Relaxed structures: Pd5AgZn4

One point defect at a time was put into Pd5AgZn4: Zn vacancy (site 2 of 2); Zn-on-Pd antisite (13-fold site). The perfect cell has 40 atoms. Its lattice was held, and the atoms relaxed.

A neutral Zn vacancy (site 2 of 2) in Pd5AgZn4 (P4/mmm), 40-atom cell, relaxed in r2SCAN:
{"group": "I4mm", "cell": {"a": 5.827, "c": 33.781}, "sites": [["Ag", "2a", 0, 0, 0.4991], ["Ag", "2a", 0, 0, 0.9972], ["Ag", "4b", 0, 0.5, 0.4982], ["Pd", "8c", 0.244, 0.244, 0.4399], ["Pd", "8c", 0.2474, 0.2474, 0.3486], ["Pd", "8c", 0.2492, 0.2492, 0.0568], ["Pd", "8c", 0.2495, 0.2495, 0.7514], ["Pd", "8c", 0.2499, 0.2499, 0.6529], ["Zn", "2a", 0, 0, 0.1032], ["Zn", "2a", 0, 0, 0.202], ["Zn", "2a", 0, 0, 0.3006], ["Zn", "2a", 0, 0, 0.6029], ["Zn", "2a", 0, 0, 0.702], ["Zn", "2a", 0, 0, 0.8015], ["Zn", "2a", 0, 0, 0.8968], ["Zn", "4b", 0, 0.5, 0.1031], ["Zn", "4b", 0, 0.5, 0.202], ["Zn", "4b", 0, 0.5, 0.3005], ["Zn", "4b", 0, 0.5, 0.3959]]}

A neutral Zn vacancy (site 2 of 2) in Pd5AgZn4 (P4/mmm), 40-atom cell, relaxed in PBEsol:
{"group": "I4mm", "cell": {"a": 5.782, "c": 33.656}, "sites": [["Ag", "2a", 0, 0, 0.4991], ["Ag", "2a", 0, 0, 0.9971], ["Ag", "4b", 0, 0.5, 0.4982], ["Pd", "8c", 0.2438, 0.2438, 0.4406], ["Pd", "8c", 0.2469, 0.2469, 0.3491], ["Pd", "8c", 0.2491, 0.2491, 0.0561], ["Pd", "8c", 0.2494, 0.2494, 0.7515], ["Pd", "8c", 0.2499, 0.2499, 0.6526], ["Zn", "2a", 0, 0, 0.1029], ["Zn", "2a", 0, 0, 0.2019], ["Zn", "2a", 0, 0, 0.3006], ["Zn", "2a", 0, 0, 0.6025], ["Zn", "2a", 0, 0, 0.7018], ["Zn", "2a", 0, 0, 0.8018], ["Zn", "2a", 0, 0, 0.8971], ["Zn", "4b", 0, 0.5, 0.1027], ["Zn", "4b", 0, 0.5, 0.2018], ["Zn", "4b", 0, 0.5, 0.3007], ["Zn", "4b", 0, 0.5, 0.3963]]}

A neutral Zn-on-Pd antisite (13-fold site) in Pd5AgZn4 (P4/mmm), 40-atom cell, relaxed in r2SCAN:
{"group": "I4mm", "cell": {"a": 5.827, "c": 33.781}, "sites": [["Ag", "8c", 0.249, 0.249, 0.7502], ["Pd", "2a", 0, 0, 0.0967], ["Pd", "2a", 0, 0, 0.3079], ["Pd", "2a", 0, 0, 0.4028], ["Pd", "2a", 0, 0, 0.4997], ["Pd", "2a", 0, 0, 0.5966], ["Pd", "2a", 0, 0, 0.6914], ["Pd", "2a", 0, 0, 0.8083], ["Pd", "2a", 0, 0, 0.9027], ["Pd", "2a", 0, 0, 0.9996], ["Pd", "4b", 0, 0.5, 0.097], ["Pd", "4b", 0, 0.5, 0.1918], ["Pd", "4b", 0, 0.5, 0.308], ["Pd", "4b", 0, 0.5, 0.403], ["Pd", "4b", 0, 0.5, 0.4999], ["Zn", "2a", 0, 0, 0.1985], ["Zn", "8c", 0.2488, 0.2488, 0.1456], ["Zn", "8c", 0.2496, 0.2496, 0.3538], ["Zn", "8c", 0.25, 0.25, 0.5483], ["Zn", "8c", 0.25, 0.25, 0.9511]]}

A neutral Zn-on-Pd antisite (13-fold site) in Pd5AgZn4 (P4/mmm), 40-atom cell, relaxed in PBEsol:
{"group": "I4mm", "cell": {"a": 5.782, "c": 33.656}, "sites": [["Ag", "8c", 0.2487, 0.2487, 0.7502], ["Pd", "2a", 0, 0, 0.0969], ["Pd", "2a", 0, 0, 0.3071], ["Pd", "2a", 0, 0, 0.4025], ["Pd", "2a", 0, 0, 0.4996], ["Pd", "2a", 0, 0, 0.597], ["Pd", "2a", 0, 0, 0.692], ["Pd", "2a", 0, 0, 0.8077], ["Pd", "2a", 0, 0, 0.9024], ["Pd", "2a", 0, 0, 0.9997], ["Pd", "4b", 0, 0.5, 0.0973], ["Pd", "4b", 0, 0.5, 0.1925], ["Pd", "4b", 0, 0.5, 0.3074], ["Pd", "4b", 0, 0.5, 0.4026], ["Pd", "4b", 0, 0.5, 0.4998], ["Zn", "2a", 0, 0, 0.1993], ["Zn", "8c", 0.2485, 0.2485, 0.146], ["Zn", "8c", 0.2495, 0.2495, 0.3535], ["Zn", "8c", 0.2497, 0.2497, 0.5484], ["Zn", "8c", 0.2499, 0.2499, 0.951]]}
